Computed properties of Fe5B2Sn (I4/mcm)

Fe5B2Sn was built from Fe5B2Si (I4/mcm) by replacing Si by Sn.

GPAW relaxed the cell in PBE, with GPAW's PBE PAW data sets, plane waves to 550 eV, Gaussian smearing of 0.1 eV. A copy was also relaxed with the machine-learned potential PET-OMat-S and r2SCAN (VASP).

Computing times, on virtual CPUs of a shared server
Method | k-points | One run
PBE (GPAW) | 7×7×7 | 4.2 min on 8 CPUs
r2SCAN (VASP) | 7×7×7 | not given
PET-OMat-S | n/a | under 1 s on 1 CPU
One run is the wall time to compute the 16-atom cell from scratch, at fixed geometry with those k-points, plus any analysis of its bands, orbitals and charges, which differs between methods.

The density of states is a broadened average over interpolated bands, and can be 20% or more from the value at the Fermi level itself. The spins were started parallel, and another order may lie lower.

Property | Method and value
Formation energy (eV/atom) | PBE gives −0.083, PET-OMat-S gives −0.089
Spin moment per atom (μB) | PBE gives 1.11, r2SCAN gives 1.44
Volume per atom (Å³) | PBE gives 11.57, PET-OMat-S gives 11.42
Bulk modulus (GPa) | PET-OMat-S gives 151
Density of states within 0.4 eV of E_F (states/eV per atom) | PBE gives 0.83, r2SCAN gives 0.58

It has no band gap in PBE, and the states at the Fermi level are mainly Fe d.

At 0 K, PET-OMat-S finds no imaginary vibration at the zone centre.

The crystal is tetragonal (I4/mcm). Its primitive cell in extended XYZ format, in Å:
16
Lattice="6.0941 -2.7557 2.7557 6.0941 2.7557 -2.7557 -6.0941 2.7557 2.7557" pbc="T T T"
B 6.094 -0.653 2.103
B 0 3.409 0.653
B 0 0.653 2.103
B 6.094 2.103 0.653
Sn 3.047 0 0
Sn 9.141 0 0
Fe -1.375 0.943 3.699
Fe 4.719 1.812 -0.943
Fe -1.375 1.812 0.943
Fe 4.719 0.943 1.812
Fe 7.469 1.812 -0.943
Fe 1.375 0.943 3.699
Fe 7.469 0.943 1.812
Fe 1.375 1.812 0.943
Fe 6.094 0 0
Fe 0 0 0